Relaxed structures: ZrMoN2

In ZrMoN2, one N atom in 16 (next to 3 Mo and 3 Zr) was replaced by B, C or O. All runs used one cell of 32 atoms, in which the atoms and the lattice relaxed.

ZrMoN2 (Pnma), relaxed in HSE06:
{"group": "Pnma", "cell": {"a": 5.473, "b": 3.026, "c": 10.444}, "sites": [["Mo", "4c", 0.0694, 0.75, 0.4061], ["N", "4c", 0.1607, 0.25, 0.7547], ["N", "4c", 0.2249, 0.75, 0.0008], ["Zr", "4c", 0.0867, 0.25, 0.1516]]}

ZrMoN2 (Pnma), relaxed in HSEsol:
{"group": "Pnma", "cell": {"a": 5.436, "b": 3.007, "c": 10.398}, "sites": [["Mo", "4c", 0.069, 0.75, 0.4055], ["N", "4c", 0.1621, 0.25, 0.7544], ["N", "4c", 0.2252, 0.75, 0.0005], ["Zr", "4c", 0.0857, 0.25, 0.151]]}

B substituting for N (next to 3 Mo and 3 Zr) in ZrMoN2 (Pnma), 1 in 16, relaxed in r2SCAN:
32
Lattice="0 -6.15 0 5.5422 -3.075 -0.0103 -0.0197 3.075 10.4428" pbc="T T T"
N 1.245 -3.84 0.002
N 1.245 -0.773 0.002
Mo 2.367 -5.381 0.963
Mo 2.315 -2.306 0.977
Zr 5.044 -6.924 1.564
Zr 5.044 -3.838 1.564
N 0.878 -5.381 2.571
N 0.884 -2.306 2.623
N 3.631 -5.381 2.671
N 3.629 -2.306 2.684
Zr 2.272 -3.84 3.625
Zr 2.272 -0.773 3.625
Mo 5.137 -5.381 4.259
Mo 5.134 -2.306 4.263
N 1.534 -5.381 5.224
N 3.997 -3.847 5.205
N 1.531 -2.306 5.233
N 3.997 -0.765 5.205
Mo 0.394 -3.84 6.171
Mo 0.394 -0.772 6.171
Zr 3.259 -5.381 6.812
Zr 3.257 -2.306 6.787
N 1.888 -3.864 7.749
N 1.888 -0.749 7.749
N 4.654 -3.815 7.853
N 4.654 -0.798 7.853
Zr 0.469 -2.306 8.879
Zr 0.497 0.769 8.853
Mo 3.167 -3.795 9.476
Mo 3.167 -0.818 9.476
B 4.231 -5.381 10.401
N 4.29 -2.306 10.432

B substituting for N (next to 3 Mo and 3 Zr) in ZrMoN2 (Pnma), 1 in 16, relaxed in PBEsol:
32
Lattice="0 -6.1076 0 5.4799 -3.0538 -0.01 -0.019 3.0538 10.4065" pbc="T T T"
N 1.241 -3.816 0.008
N 1.241 -0.765 0.008
Mo 2.336 -5.344 0.975
Mo 2.277 -2.29 0.991
Zr 4.995 -6.872 1.548
Zr 4.995 -3.817 1.548
N 0.876 -5.344 2.565
N 0.88 -2.29 2.619
N 3.6 -5.344 2.65
N 3.597 -2.29 2.657
Zr 2.255 -3.814 3.631
Zr 2.255 -0.766 3.631
Mo 5.077 -5.344 4.224
Mo 5.073 -2.29 4.224
N 1.506 -5.344 5.209
N 3.961 -3.82 5.183
N 1.502 -2.29 5.217
N 3.961 -0.76 5.183
Mo 0.391 -3.815 6.175
Mo 0.391 -0.766 6.175
Zr 3.214 -2.29 6.742
Zr 3.215 -5.344 6.771
N 1.859 -3.836 7.733
N 1.859 -0.745 7.733
N 4.593 -3.79 7.824
N 4.593 -0.791 7.824
Zr 0.484 0.763 8.842
Zr 0.467 -2.29 8.859
Mo 3.135 -3.766 9.42
Mo 3.135 -0.815 9.42
B 4.179 -5.344 10.361
N 4.235 -2.29 10.392

B substituting for N (next to 3 Mo and 3 Zr) in ZrMoN2 (Pnma), 1 in 16, relaxed in HSE06:
32
Lattice="0 -6.1138 0 5.5093 -3.0569 -0.0089 -0.017 3.0569 10.3812" pbc="T T T"
N 1.24 -3.82 0.001
N 1.24 -0.765 0.001
Mo 2.352 -5.35 0.955
Mo 2.298 -2.293 0.967
Zr 5.018 -6.883 1.559
Zr 5.018 -3.816 1.559
N 0.874 -5.35 2.562
N 0.881 -2.293 2.614
N 3.611 -5.35 2.655
N 3.609 -2.293 2.666
Zr 2.262 -3.816 3.6
Zr 2.262 -0.769 3.6
Mo 5.106 -5.35 4.242
Mo 5.104 -2.293 4.246
N 1.521 -5.35 5.193
N 3.979 -3.825 5.176
N 1.519 -2.293 5.201
N 3.979 -0.761 5.176
Mo 0.394 -3.816 6.128
Mo 0.394 -0.769 6.128
Zr 3.241 -5.35 6.777
Zr 3.237 -2.293 6.751
N 1.878 -3.84 7.704
N 1.878 -0.746 7.704
N 4.628 -3.794 7.805
N 4.628 -0.792 7.805
Zr 0.471 -2.293 8.823
Zr 0.492 0.764 8.801
Mo 3.149 -3.771 9.423
Mo 3.149 -0.814 9.423
B 4.204 -5.35 10.343
N 4.259 -2.293 10.372

B substituting for N (next to 3 Mo and 3 Zr) in ZrMoN2 (Pnma), 1 in 16, relaxed in HSEsol:
32
Lattice="0 -6.0804 0 5.4751 -3.0402 -0.0083 -0.016 3.0402 10.324" pbc="T T T"
N 1.232 -3.8 0.004
N 1.232 -0.76 0.004
Mo 2.337 -5.32 0.953
Mo 2.282 -2.28 0.966
Zr 4.989 -6.844 1.549
Zr 4.989 -3.797 1.549
N 0.873 -5.32 2.549
N 3.593 -5.32 2.638
N 0.878 -2.28 2.6
N 3.591 -2.28 2.647
Zr 2.25 -3.796 3.585
Zr 2.25 -0.765 3.585
Mo 5.074 -5.32 4.215
Mo 5.072 -2.28 4.219
N 3.955 -3.804 5.145
N 3.955 -0.756 5.145
N 1.512 -5.32 5.167
N 1.51 -2.28 5.174
Mo 0.393 -3.796 6.099
Mo 0.393 -0.765 6.099
Zr 3.22 -5.32 6.736
Zr 3.216 -2.28 6.709
N 1.863 -3.818 7.664
N 1.863 -0.742 7.664
N 4.597 -3.773 7.761
N 4.597 -0.787 7.761
Zr 0.471 -2.28 8.774
Zr 0.487 0.76 8.758
Mo 3.129 -3.75 9.367
Mo 3.129 -0.81 9.367
B 4.18 -5.32 10.283
N 4.234 -2.28 10.313

C substituting for N (next to 3 Mo and 3 Zr) in ZrMoN2 (Pnma), 1 in 16, relaxed in r2SCAN:
32
Lattice="0 -6.1251 0 5.5334 -3.0625 -0.0095 -0.0182 3.0625 10.4395" pbc="T T T"
N 1.24 -3.823 0.002
N 1.24 -0.771 0.002
Mo 2.367 -5.359 0.954
Mo 2.354 -2.297 0.962
Zr 5.035 -6.898 1.563
Zr 5.035 -3.821 1.563
N 0.878 -5.359 2.557
N 0.883 -2.297 2.583
N 3.633 -5.359 2.653
N 3.63 -2.297 2.672
Zr 2.267 -3.827 3.625
Zr 2.267 -0.767 3.625
Mo 5.129 -5.359 4.246
Mo 5.128 -2.297 4.251
N 1.525 -5.359 5.221
N 3.989 -3.83 5.208
N 1.522 -2.297 5.224
N 3.989 -0.764 5.208
Mo 0.383 -3.826 6.176
Mo 0.383 -0.768 6.176
Zr 3.245 -5.359 6.81
Zr 3.243 -2.297 6.802
N 1.876 -3.834 7.77
N 1.876 -0.76 7.77
N 4.638 -3.813 7.866
N 4.638 -0.78 7.866
Zr 0.495 0.766 8.844
Zr 0.462 -2.297 8.871
Mo 3.17 -3.82 9.486
Mo 3.17 -0.774 9.486
C 4.26 -5.359 10.416
N 4.291 -2.297 10.422

C substituting for N (next to 3 Mo and 3 Zr) in ZrMoN2 (Pnma), 1 in 16, relaxed in PBEsol:
32
Lattice="0 -6.0826 0 5.4704 -3.0413 -0.0103 -0.0196 3.0413 10.4069" pbc="T T T"
N 1.236 -3.796 0.007
N 1.236 -0.766 0.007
Mo 2.337 -5.322 0.97
Mo 2.322 -2.281 0.98
Zr 4.986 -6.849 1.541
Zr 4.986 -3.796 1.541
N 0.877 -5.322 2.553
N 3.601 -5.322 2.634
N 0.88 -2.281 2.581
N 3.597 -2.281 2.65
Zr 2.25 -3.8 3.632
Zr 2.25 -0.762 3.632
Mo 5.068 -5.322 4.208
Mo 5.067 -2.281 4.21
N 1.495 -5.322 5.207
N 3.954 -3.803 5.188
N 1.491 -2.281 5.21
N 3.954 -0.759 5.188
Mo 0.379 -3.8 6.183
Mo 0.379 -0.762 6.183
Zr 3.198 -5.322 6.769
Zr 3.197 -2.281 6.76
N 1.845 -3.807 7.757
N 4.575 -3.787 7.836
N 1.845 -0.755 7.757
N 4.575 -0.775 7.836
Zr 0.48 0.76 8.834
Zr 0.451 -2.281 8.86
Mo 3.135 -3.791 9.434
Mo 3.135 -0.771 9.434
C 4.202 -5.322 10.377
N 4.233 -2.281 10.384

C substituting for N (next to 3 Mo and 3 Zr) in ZrMoN2 (Pnma), 1 in 16, relaxed in HSE06:
32
Lattice="0 -6.0918 0 5.5036 -3.0459 -0.0078 -0.0151 3.0459 10.3686" pbc="T T T"
N 1.237 -3.803 0.001
N 1.237 -0.766 0.001
Mo 2.353 -5.33 0.942
Mo 2.339 -2.284 0.951
Zr 5.008 -6.861 1.561
Zr 5.008 -3.8 1.561
N 0.873 -5.33 2.545
N 3.613 -5.33 2.638
N 0.878 -2.284 2.571
N 3.61 -2.284 2.657
Zr 2.256 -3.806 3.594
Zr 2.256 -0.763 3.594
Mo 5.099 -5.33 4.232
Mo 5.098 -2.284 4.237
N 1.516 -5.33 5.188
N 3.973 -3.81 5.171
N 1.514 -2.284 5.19
N 3.973 -0.759 5.171
Mo 0.388 -3.803 6.122
Mo 0.388 -0.766 6.122
Zr 3.232 -5.33 6.772
Zr 3.229 -2.284 6.761
N 1.869 -3.813 7.716
N 1.869 -0.756 7.716
N 4.617 -3.794 7.809
N 4.617 -0.775 7.809
Zr 0.463 -2.284 8.806
Zr 0.494 0.761 8.78
Mo 3.155 -3.799 9.428
Mo 3.155 -0.77 9.428
C 4.235 -5.33 10.349
N 4.264 -2.284 10.352

C substituting for N (next to 3 Mo and 3 Zr) in ZrMoN2 (Pnma), 1 in 16, relaxed in HSEsol:
32
Lattice="0 -6.0559 0 5.4675 -3.0279 -0.0087 -0.0167 3.0279 10.3191" pbc="T T T"
N 1.229 -3.781 0.003
N 1.229 -0.761 0.003
Mo 2.337 -5.299 0.942
Mo 2.322 -2.271 0.951
Zr 4.978 -6.819 1.547
Zr 4.978 -3.778 1.547
N 0.872 -5.299 2.533
N 3.593 -5.299 2.621
N 0.876 -2.271 2.559
N 3.59 -2.271 2.639
Zr 2.245 -3.783 3.584
Zr 2.245 -0.759 3.584
Mo 5.066 -5.299 4.202
Mo 5.065 -2.271 4.206
N 3.947 -3.787 5.145
N 3.947 -0.755 5.145
N 1.504 -5.299 5.164
N 1.501 -2.271 5.166
Mo 0.382 -3.782 6.102
Mo 0.382 -0.76 6.102
Zr 3.206 -5.299 6.732
Zr 3.203 -2.271 6.721
N 1.852 -3.79 7.683
N 1.852 -0.751 7.683
N 4.582 -3.771 7.771
N 4.582 -0.771 7.771
Zr 0.485 0.757 8.745
Zr 0.458 -2.271 8.767
Mo 3.133 -3.775 9.376
Mo 3.133 -0.767 9.376
C 4.206 -5.299 10.295
N 4.234 -2.271 10.3

O substituting for N (next to 3 Mo and 3 Zr) in ZrMoN2 (Pnma), 1 in 16, relaxed in r2SCAN:
32
Lattice="0 -6.0823 0 5.5132 -3.0412 0.0105 0.02 3.0412 10.5221" pbc="T T T"
O 4.328 -8.363 0.016
N 1.217 -3.82 0.003
N 1.217 -0.742 0.003
Mo 2.383 -5.322 1.018
Mo 2.37 -2.281 0.987
Zr 5.057 -6.826 1.64
Zr 5.057 -3.819 1.64
N 0.908 -5.322 2.599
N 0.913 -2.281 2.576
N 3.673 -5.322 2.692
N 3.673 -2.281 2.651
Zr 2.298 -3.8 3.671
Zr 2.298 -0.761 3.671
Mo 5.146 -5.322 4.29
Mo 5.148 -2.281 4.28
N 1.526 -5.322 5.27
N 4 -3.8 5.269
N 1.532 -2.281 5.263
N 4 -0.762 5.269
Mo 0.383 -3.804 6.255
Mo 0.383 -0.758 6.255
Zr 3.245 -2.281 6.841
Zr 3.243 -5.322 6.872
N 1.867 -3.803 7.84
N 1.867 -0.759 7.84
N 4.629 -3.81 7.959
N 4.629 -0.752 7.959
Zr 0.533 -2.281 8.89
Zr 0.475 0.76 8.931
Mo 3.117 -3.752 9.514
Mo 3.117 -0.81 9.514
N 4.278 -2.281 10.522

O substituting for N (next to 3 Mo and 3 Zr) in ZrMoN2 (Pnma), 1 in 16, relaxed in PBEsol:
32
Lattice="0 -6.0339 0 5.4493 -3.017 0.0082 0.0154 3.017 10.5014" pbc="T T T"
N 1.212 -3.79 0.01
N 1.212 -0.735 0.01
Mo 2.354 -5.28 1.03
Mo 2.342 -2.263 1.006
Zr 5.013 -6.771 1.617
Zr 5.013 -3.789 1.617
N 0.914 -5.28 2.604
N 0.919 -2.263 2.581
N 3.645 -2.263 2.63
N 3.643 -5.28 2.669
Zr 2.286 -3.771 3.683
Zr 2.286 -0.755 3.683
Mo 5.087 -2.263 4.245
Mo 5.088 -5.28 4.251
N 1.492 -5.28 5.266
N 3.965 -3.771 5.25
N 1.499 -2.263 5.26
N 3.965 -0.755 5.25
Mo 0.374 -3.773 6.267
Mo 0.374 -0.753 6.267
Zr 3.186 -5.28 6.835
Zr 3.189 -2.263 6.811
N 1.827 -3.773 7.84
N 1.827 -0.752 7.84
N 4.556 -3.779 7.929
N 4.556 -0.746 7.929
Zr 0.508 -2.263 8.888
Zr 0.454 0.754 8.936
Mo 3.079 -3.729 9.476
Mo 3.079 -0.796 9.476
O 4.276 -5.28 10.503
N 4.214 -2.263 10.495

O substituting for N (next to 3 Mo and 3 Zr) in ZrMoN2 (Pnma), 1 in 16, relaxed in HSE06:
32
Lattice="0 -6.0301 0 5.4675 -3.0151 0.007 0.0133 3.0151 10.5038" pbc="T T T"
O 4.276 -8.291 0.019
Mo 2.366 -5.276 1.012
Mo 2.354 -2.261 0.983
Zr 5.022 -6.767 1.635
Zr 5.022 -3.786 1.635
N 0.908 -5.276 2.592
N 0.911 -2.261 2.569
N 3.647 -2.261 2.635
N 3.647 -5.276 2.674
Zr 2.286 -3.769 3.668
Zr 2.286 -0.754 3.668
Mo 5.111 -5.276 4.265
Mo 5.11 -2.261 4.258
N 1.506 -2.261 5.247
N 1.498 -5.276 5.255
N 3.976 -3.768 5.265
N 3.976 -0.755 5.265
Mo 0.367 -3.77 6.255
Mo 0.367 -0.753 6.255
Zr 3.206 -2.261 6.826
Zr 3.202 -5.276 6.852
N 1.842 -3.77 7.835
N 1.842 -0.752 7.835
N 4.579 -3.776 7.944
N 4.579 -0.747 7.944
Zr 0.515 -2.261 8.87
Zr 0.456 0.754 8.917
Mo 3.082 -3.729 9.497
Mo 3.082 -0.794 9.497
N 4.229 -2.261 10.507
N 1.227 -0.774 10.499
N 1.227 2.281 10.499

O substituting for N (next to 3 Mo and 3 Zr) in ZrMoN2 (Pnma), 1 in 16, relaxed in HSEsol:
32
Lattice="0 -5.9937 0 5.4325 -2.9969 0.0064 0.012 2.9969 10.4496" pbc="T T T"
O 4.246 -8.241 0.013
Mo 2.352 -5.244 1.011
Mo 2.341 -2.248 0.983
Zr 4.994 -6.726 1.619
Zr 4.994 -3.763 1.619
N 0.908 -5.244 2.583
N 0.911 -2.248 2.56
N 3.629 -2.248 2.618
N 3.628 -5.244 2.657
Zr 2.275 -3.746 3.654
Zr 2.275 -0.749 3.654
Mo 5.078 -5.244 4.237
Mo 5.077 -2.248 4.231
N 1.487 -5.244 5.231
N 3.95 -3.745 5.233
N 1.494 -2.248 5.224
N 3.95 -0.75 5.233
Mo 0.364 -3.747 6.227
Mo 0.364 -0.749 6.227
Zr 3.176 -5.244 6.81
Zr 3.18 -2.248 6.788
N 1.824 -3.748 7.798
N 1.824 -0.748 7.798
N 4.542 -3.753 7.898
N 4.542 -0.742 7.898
Zr 0.505 -2.248 8.831
Zr 0.449 0.749 8.876
Mo 3.063 -3.71 9.444
Mo 3.063 -0.785 9.444
N 4.201 -2.248 10.45
N 1.219 -0.769 10.449
N 1.219 2.267 10.449
